Computed properties of Cu2SnMoTe6 (R3)

Cu2SnMoTe6 was built from Cu2SnMoS6 (R3; itself made from LiAsO3 by substitution) by replacing S by Te.

PBE: plane-wave DFT (VASP), gave the structure

Computing times, on virtual CPUs of a shared server
Method | k-points | One run
PBE (VASP) | 6×6×6 | 3.3 min on 6 CPUs
r2SCAN (VASP) | 6×6×6 | 9.7 min on 8 CPUs
One run is the wall time to compute the 10-atom cell from scratch, at fixed geometry with those k-points, plus any analysis of its bands, orbitals and charges, which differs between methods.

The density of states is a broadened average over interpolated bands, and can be 20% or more from the value at the Fermi level itself.

The crystal is trigonal (R3). Its primitive cell in extended XYZ format, in Å:
10
Lattice="3.571 -2.0617 -6.4074 -3.571 -2.0617 -6.4074 0 4.1234 -6.4074" pbc="T T T"
Te 1.066 -2.425 -8.167
Te -2.634 0.29 -8.167
Te -1.197 -1.973 -11.289
Te -1.11 2.023 -11.289
Te 2.307 -0.05 -11.289
Te 1.567 2.136 -8.167
Cu 0 0 -16.615
Cu 0 0 -1.823
Mo 0 0 -12.504
Sn 0 0 -6.802

Property | PBE
Formation energy (eV/atom) | 0.013
Volume per atom (Å³) | 28.30
Density of states at E_F (states/eV per atom) | 0.57

It has no band gap in PBE. The machine-learned potential PET-OMAD-S has no result, as it relaxes the crystal to another structure.